Relaxed structures: PtCu2

Biaxial strain was applied to PtCu2 in the (0001) plane. Positive strain is tensile. Indices refer to the conventional cell of the ordered crystal (P-3m1). On the cubic axes of the simpler crystal in which Cu and Pt aren't told apart, (0001) is of the type {111}. The atoms and the rest of the lattice relaxed, so that the only stress is the imposed one.

PtCu2 (P-3m1), relaxed in revPBE (GPAW):
{"group": "P-3m1", "cell": {"a": 2.716, "c": 6.458}, "sites": [["Cu", "2d", "1/3", "2/3", 0.1569], ["Pt", "1b", 0, 0, 0.5]]}

PtCu2 (P-3m1), +0.5% biaxial strain in the (0001) plane, relaxed in PBE (VASP):
{"group": "P-3m1", "cell": {"a": 2.712, "c": 6.368}, "sites": [["Cu", "2d", "1/3", "2/3", 0.1562], ["Pt", "1b", 0, 0, 0.5]]}

PtCu2 (P-3m1), +0.5% biaxial strain in the (0001) plane, relaxed in revPBE (GPAW):
{"group": "P-3m1", "cell": {"a": 2.73, "c": 6.432}, "sites": [["Cu", "2d", "1/3", "2/3", 0.1569], ["Pt", "1b", 0, 0, 0.5]]}

PtCu2 (P-3m1), +1% biaxial strain in the (0001) plane, relaxed in PBE (VASP):
{"group": "P-3m1", "cell": {"a": 2.726, "c": 6.341}, "sites": [["Cu", "2d", "1/3", "2/3", 0.1562], ["Pt", "1b", 0, 0, 0.5]]}

PtCu2 (P-3m1), +1% biaxial strain in the (0001) plane, relaxed in revPBE (GPAW):
{"group": "P-3m1", "cell": {"a": 2.743, "c": 6.405}, "sites": [["Cu", "2d", "1/3", "2/3", 0.157], ["Pt", "1b", 0, 0, 0.5]]}

PtCu2 (P-3m1), +1.5% biaxial strain in the (0001) plane, relaxed in PBE (VASP):
{"group": "P-3m1", "cell": {"a": 2.739, "c": 6.315}, "sites": [["Cu", "2d", "1/3", "2/3", 0.1563], ["Pt", "1b", 0, 0, 0.5]]}

PtCu2 (P-3m1), +1.5% biaxial strain in the (0001) plane, relaxed in revPBE (GPAW):
{"group": "P-3m1", "cell": {"a": 2.757, "c": 6.378}, "sites": [["Cu", "2d", "1/3", "2/3", 0.1571], ["Pt", "1b", 0, 0, 0.5]]}

PtCu2 (P-3m1), +1.5% biaxial strain in the (0001) plane, other dimensions held, relaxed in PBE (VASP):
{"group": "P-3m1", "cell": {"a": 2.739, "c": 6.393}, "sites": [["Cu", "2d", "1/3", "2/3", 0.1566], ["Pt", "1b", 0, 0, 0.5]]}

PtCu2 (P-3m1), +1.5% biaxial strain in the (0001) plane, other dimensions held, relaxed in revPBE (GPAW):
{"group": "P-3m1", "cell": {"a": 2.757, "c": 6.458}, "sites": [["Cu", "2d", "1/3", "2/3", 0.1574], ["Pt", "1b", 0, 0, 0.5]]}
